Relaxed structures: Ta3VCo2

In Ta3VCo2, every Co atom was replaced by Ni, Rh or Ir. Each began in the structure of Ta3VCo2, and the atoms and the lattice relaxed within its symmetry.

Ta3VCo2 (Fmm2), relaxed in r2SCAN+rVV10:
{"group": "Fmm2", "cell": {"a": 4.889, "b": 8.44, "c": 8.438}, "sites": [["Co", "8b", 0.25, 0.25, 0.2477], ["Ta", "4a", 0, 0, 0.3424], ["Ta", "8c", 0, 0.1605, 0.9993], ["V", "4a", 0, 0, 0.6634]]}

Ta3VCo2 (Fmm2), relaxed in HISS:
{"group": "Fmm2", "cell": {"a": 4.973, "b": 8.472, "c": 8.239}, "sites": [["Co", "8b", 0.25, 0.25, 0.2455], ["Ta", "4a", 0, 0, 0.345], ["Ta", "8c", 0, 0.1605, 0.997], ["V", "4a", 0, 0, 0.67]]}

Ta3VNi2 (Fmm2), relaxed in PBEsol:
{"group": "Fmm2", "cell": {"a": 4.747, "b": 8.595, "c": 8.569}, "sites": [["Ni", "8b", 0.25, 0.25, 0.2484], ["Ta", "4a", 0, 0, 0.8434], ["Ta", "8c", 0, 0.1577, 0.5001], ["V", "4a", 0, 0, 0.1595]]}

Ta3VNi2 (Fmm2), relaxed in r2SCAN+rVV10:
{"group": "Fmm2", "cell": {"a": 4.764, "b": 8.616, "c": 8.576}, "sites": [["Ni", "8b", 0.25, 0.25, 0.2484], ["Ta", "4a", 0, 0, 0.8432], ["Ta", "8c", 0, 0.1579, 0.5001], ["V", "4a", 0, 0, 0.1598]]}

Ta3VNi2 (Fmm2), relaxed in HSE06:
{"group": "Fmm2", "cell": {"a": 4.78, "b": 8.666, "c": 8.542}, "sites": [["Ni", "8b", 0.25, 0.25, 0.2481], ["Ta", "4a", 0, 0, 0.8435], ["Ta", "8c", 0, 0.1578, 0.5003], ["V", "4a", 0, 0, 0.1596]]}

Ta3VNi2 (Fmm2), relaxed in HISS:
{"group": "Fmm2", "cell": {"a": 4.797, "b": 8.666, "c": 8.463}, "sites": [["Ni", "8b", 0.25, 0.25, 0.2477], ["Ta", "4a", 0, 0, 0.845], ["Ta", "8c", 0, 0.158, 0.5003], ["V", "4a", 0, 0, 0.1591]]}

Ta3VRh2 (Fmm2), relaxed in PBEsol:
{"group": "Fmm2", "cell": {"a": 5.113, "b": 8.631, "c": 8.753}, "sites": [["Rh", "8b", 0.25, 0.25, 0.2523], ["Ta", "4a", 0, 0, 0.1499], ["Ta", "8c", 0, 0.1569, 0.5012], ["V", "4a", 0, 0, 0.8431]]}

Ta3VRh2 (Fmm2), relaxed in r2SCAN+rVV10:
{"group": "Fmm2", "cell": {"a": 5.136, "b": 8.653, "c": 8.757}, "sites": [["Rh", "8b", 0.25, 0.25, 0.2527], ["Ta", "4a", 0, 0, 0.1497], ["Ta", "8c", 0, 0.1568, 0.5016], ["V", "4a", 0, 0, 0.8418]]}

Ta3VRh2 (Fmm2), relaxed in HSE06:
{"group": "Fmm2", "cell": {"a": 5.173, "b": 8.687, "c": 8.679}, "sites": [["Rh", "8b", 0.25, 0.25, 0.2455], ["Ta", "4a", 0, 0, 0.353], ["Ta", "8c", 0, 0.156, 0.9963], ["V", "4a", 0, 0, 0.6636]]}

Ta3VRh2 (Fmm2), relaxed in HISS:
{"group": "Fmm2", "cell": {"a": 5.184, "b": 8.724, "c": 8.594}, "sites": [["Rh", "8b", 0.25, 0.25, 0.2439], ["Ta", "4a", 0, 0, 0.3545], ["Ta", "8c", 0, 0.1554, 0.9949], ["V", "4a", 0, 0, 0.6678]]}

Ta3VIr2 (Fmm2), relaxed in PBEsol:
{"group": "Fmm2", "cell": {"a": 5.192, "b": 8.64, "c": 8.812}, "sites": [["Ir", "8b", 0.25, 0.25, 0.2526], ["Ta", "4a", 0, 0, 0.149], ["Ta", "8c", 0, 0.1576, 0.5017], ["V", "4a", 0, 0, 0.8424]]}

Ta3VIr2 (Fmm2), relaxed in r2SCAN+rVV10:
{"group": "Fmm2", "cell": {"a": 5.225, "b": 8.641, "c": 8.818}, "sites": [["Ir", "8b", 0.25, 0.25, 0.253], ["Ta", "4a", 0, 0, 0.1484], ["Ta", "8c", 0, 0.1578, 0.5021], ["V", "4a", 0, 0, 0.8413]]}

Ta3VIr2 (Fmm2), relaxed in HSE06:
{"group": "Fmm2", "cell": {"a": 5.247, "b": 8.697, "c": 8.748}, "sites": [["Ir", "8b", 0.25, 0.25, 0.2547], ["Ta", "4a", 0, 0, 0.1473], ["Ta", "8c", 0, 0.1567, 0.5044], ["V", "4a", 0, 0, 0.8347]]}

Ta3VIr2 (Fmm2), relaxed in HISS:
{"group": "Fmm2", "cell": {"a": 5.268, "b": 8.737, "c": 8.663}, "sites": [["Ir", "8b", 0.25, 0.25, 0.243], ["Ta", "4a", 0, 0, 0.3528], ["Ta", "8c", 0, 0.1562, 0.9933], ["V", "4a", 0, 0, 0.6745]]}

Ta3VIr2 (Fmm2), held on the lattice of Ta3VCo2, relaxed in r2SCAN:
{"group": "Fmm2", "cell": {"a": 4.904, "b": 8.469, "c": 8.456}, "sites": [["Ir", "8b", 0.25, 0.25, 0.2465], ["Ta", "4a", 0, 0, 0.353], ["Ta", "8c", 0, 0.153, 0.998], ["V", "4a", 0, 0, 0.6578]]}

Ta3VIr2 (Fmm2), held on the lattice of Ta3VCo2, relaxed in PBEsol:
{"group": "Fmm2", "cell": {"a": 4.858, "b": 8.434, "c": 8.439}, "sites": [["Ir", "8b", 0.25, 0.25, 0.2533], ["Ta", "4a", 0, 0, 0.6467], ["Ta", "8c", 0, 0.1527, 0.0017], ["V", "4a", 0, 0, 0.3433]]}

Ta3VIr2 (Fmm2), held on the lattice of Ta3VCo2, relaxed in r2SCAN+rVV10:
{"group": "Fmm2", "cell": {"a": 4.89, "b": 8.44, "c": 8.438}, "sites": [["Ir", "8b", 0.25, 0.25, 0.2465], ["Ta", "4a", 0, 0, 0.3532], ["Ta", "8c", 0, 0.1529, 0.998], ["V", "4a", 0, 0, 0.6577]]}

Ta3VIr2 (Fmm2), held on the lattice of Ta3VCo2, relaxed in HSE06:
{"group": "Fmm2", "cell": {"a": 4.953, "b": 8.448, "c": 8.342}, "sites": [["Ir", "8b", 0.25, 0.25, 0.2454], ["Ta", "4a", 0, 0, 0.3541], ["Ta", "8c", 0, 0.1527, 0.9968], ["V", "4a", 0, 0, 0.6614]]}

Ta3VIr2 (Fmm2), held on the lattice of Ta3VCo2, relaxed in HISS:
{"group": "Fmm2", "cell": {"a": 4.972, "b": 8.467, "c": 8.244}, "sites": [["Ir", "8b", 0.25, 0.25, 0.2444], ["Ta", "4a", 0, 0, 0.3548], ["Ta", "8c", 0, 0.1521, 0.9957], ["V", "4a", 0, 0, 0.6651]]}
